Relaxed structures: TlCoB2O6

One point defect at a time was put into TlCoB2O6: B vacancy; Co-on-B antisite; O vacancy. The perfect cell has 30 atoms. Its lattice was held, and the atoms relaxed.

TlCoB2O6 (R-3), relaxed in r2SCAN:
{"group": "R-3", "cell": {"a": 4.693, "c": 15.023}, "sites": [["B", "6c", 0, 0, 0.2374], ["Co", "3b", 0, 0, 0.5], ["O", "18f", 0.0231, 0.6276, 0.9077], ["Tl", "3a", 0, 0, 0]]}

TlCoB2O6 (R-3), relaxed in PBEsol:
{"group": "R-3", "cell": {"a": 4.691, "c": 15.015}, "sites": [["B", "6c", 0, 0, 0.2363], ["Co", "3b", 0, 0, 0.5], ["O", "18f", 0.0208, 0.3965, 0.9071], ["Tl", "3a", 0, 0, 0]]}

A neutral B vacancy in TlCoB2O6 (R-3), 30-atom cell, spin-polarized, relaxed in r2SCAN:
29
Lattice="0 -2.7095 5.0076 0 5.419 5.0076 -7.0395 -4.0642 0" pbc="T T T"
O -3.341 -2.574 1.412
B -4.701 -2.727 1.467
Co -2.318 -1.338 2.461
O -6.235 -5.212 3.622
B -7.036 -4.101 3.556
O -6.518 -2.823 3.617
O -1.79 -2.793 3.558
O -3.85 -1.104 3.628
O -6.028 -0.158 3.567
O -1.367 -0.163 3.59
B -4.655 0.003 3.564
O -4.109 1.265 3.65
Tl -0.011 5.287 5.013
Tl -4.811 -2.63 5.062
Tl -2.213 1.422 5.065
O -0.395 1.264 6.338
O -1.057 3.801 6.322
O -5.504 -4.329 6.416
O -2.935 -2.588 6.419
O -0.984 -1.23 6.405
O -5.568 -0.997 6.386
O -3.133 -0.216 6.441
O -5.264 1.445 6.439
B -2.352 -1.345 6.469
Co -4.694 -0.034 7.516
Co -0.026 0.013 7.463
O -1.54 0.284 8.594
B -2.383 1.389 8.561
O -3.737 1.223 8.675

A neutral B vacancy in TlCoB2O6 (R-3), 30-atom cell, spin-polarized, relaxed in PBEsol:
29
Lattice="0 -2.7082 5.0048 0 5.4164 5.0048 -7.0361 -4.0623 0" pbc="T T T"
O -3.337 -2.57 1.419
B -4.698 -2.73 1.483
Co -2.315 -1.34 2.451
B -7.028 -4.104 3.537
O -1.798 -2.778 3.548
B -4.65 0.001 3.549
O -6.22 -5.214 3.626
O -6.523 -2.816 3.6
O -3.838 -1.105 3.617
O -6.027 -0.172 3.559
O -1.366 -0.17 3.563
O -4.108 1.268 3.644
Tl -0.017 5.268 5.019
Tl -4.829 -2.615 5.07
Tl -2.179 1.43 5.073
O -0.37 1.285 6.34
O -1.053 3.779 6.321
O -5.507 -4.332 6.42
O -2.931 -2.593 6.421
O -0.984 -1.213 6.4
O -5.585 -0.997 6.408
O -3.146 -0.215 6.449
B -2.355 -1.343 6.48
O -5.261 1.435 6.453
Co -4.694 -0.037 7.516
Co -0.025 0.017 7.452
B -2.387 1.394 8.538
O -1.532 0.293 8.566
O -3.742 1.218 8.667

A neutral Co-on-B antisite in TlCoB2O6 (R-3), 30-atom cell, relaxed in r2SCAN:
30
Lattice="0 -2.7095 5.0076 0 5.419 5.0076 -7.0395 -4.0642 0" pbc="T T T"
B -4.676 -2.698 1.426
O -3.338 -2.517 1.401
Co -2.413 -1.302 2.48
O -6.075 -0.013 3.381
O -6.334 -5.301 3.451
B -0.056 -0.059 3.535
B -4.669 0.065 3.523
O -6.492 -2.898 3.581
O -3.949 -1.08 3.641
O -1.412 -0.153 3.6
O -4.105 1.3 3.634
O -1.504 2.959 3.555
Tl -4.827 -2.653 5.046
Tl -2.24 1.449 5.045
Tl -6.977 1.154 5.247
O -5.549 -4.37 6.317
O -5.596 -1 6.321
O -0.434 1.295 6.298
O -1.049 3.763 6.335
O -2.967 -2.578 6.382
B -2.365 -1.347 6.424
O -0.993 -1.259 6.362
O -3.105 -0.198 6.409
O -5.157 1.445 6.414
Co -0.005 2.702 7.33
Co -0.018 -0.07 7.428
Co -4.615 0.024 7.5
O -1.658 2.594 8.444
B -2.313 1.359 8.535
O -3.661 1.258 8.696

A neutral Co-on-B antisite in TlCoB2O6 (R-3), 30-atom cell, relaxed in PBEsol:
30
Lattice="0 -2.7082 5.0048 0 5.4164 5.0048 -7.0361 -4.0623 0" pbc="T T T"
O -3.333 -2.504 1.411
B -4.673 -2.697 1.451
Co -2.408 -1.307 2.479
O -6.067 -0.031 3.349
O -6.324 -5.288 3.431
B -0.057 -0.051 3.512
B -4.663 0.06 3.499
O -1.488 2.963 3.538
O -6.505 -2.877 3.573
O -3.928 -1.08 3.638
O -1.416 -0.161 3.584
O -4.113 1.305 3.623
Tl -4.826 -2.655 5.044
Tl -2.241 1.45 5.04
Tl -6.97 1.149 5.253
O -5.558 -4.375 6.317
O -5.606 -0.978 6.339
O -0.397 1.298 6.297
O -1.066 3.727 6.347
O -2.959 -2.585 6.391
B -2.366 -1.345 6.441
O -0.995 -1.239 6.368
O -3.12 -0.199 6.418
O -5.142 1.439 6.441
Co -0.006 2.701 7.335
Co -0.015 -0.062 7.418
Co -4.62 0.024 7.5
O -1.668 2.598 8.419
B -2.314 1.356 8.509
O -3.663 1.238 8.689

A neutral O vacancy in TlCoB2O6 (R-3), 30-atom cell, spin-polarized, relaxed in r2SCAN:
29
Lattice="0 -2.7095 5.0076 0 5.419 5.0076 -7.0395 -4.0642 0" pbc="T T T"
B -4.736 -2.734 1.283
O -3.378 -2.601 1.306
Co -2.449 -1.346 2.481
Co -6.927 -1.429 2.612
O -6.495 -5.328 3.17
B -0.116 -0.059 3.549
O -1.751 -2.847 3.592
O -1.549 2.945 3.592
O -3.971 -1.121 3.683
O -1.447 -0.13 3.679
B -4.699 0.032 3.718
O -4.11 1.253 3.706
O -6.483 -2.994 3.794
O -6.06 -0.127 3.799
Tl -4.703 -2.678 5.037
Tl -2.29 1.463 4.982
Tl -0.077 5.354 5.025
O -5.52 -4.323 6.26
O -2.895 -2.533 6.294
B -2.272 -1.321 6.293
O -0.908 -1.243 6.296
O -2.994 -0.165 6.259
O -5.277 1.436 6.275
O -0.888 3.606 6.306
O -5.719 -1.352 6.537
B -6.785 -0.679 6.964
Co -4.517 0 7.469
B -2.347 1.35 8.631
O -3.693 1.232 8.73

A neutral O vacancy in TlCoB2O6 (R-3), 30-atom cell, spin-polarized, relaxed in PBEsol (doubtful):
29
Lattice="0 -2.7082 5.0048 0 5.4164 5.0048 -7.0361 -4.0623 0" pbc="T T T"
B -4.709 -2.719 1.373
O -3.361 -2.531 1.426
Co -2.419 -1.383 2.521
Co -6.976 -1.44 2.558
O -6.378 -5.299 3.186
B -0.103 -0.057 3.521
O -1.874 -2.781 3.616
O -3.916 -1.082 3.613
O -1.434 -0.212 3.559
O -6.038 -0.085 3.6
B -4.665 0.081 3.581
O -4.064 1.303 3.597
O -6.553 -2.939 3.829
Tl -4.659 -2.705 4.995
Tl -0.08 5.296 5.033
Tl -2.156 1.442 5.098
O -5.565 -4.354 6.243
O -0.969 -1.243 6.329
O -2.897 -2.661 6.364
B -2.329 -1.404 6.425
O -5.663 -1.153 6.415
O -3.105 -0.274 6.406
O -5.198 1.417 6.352
O -0.949 3.552 6.454
B -6.764 -0.643 7.002
Co -4.58 -0.012 7.448
B -2.378 1.356 8.539
O -1.494 0.314 8.565
O -3.732 1.174 8.601
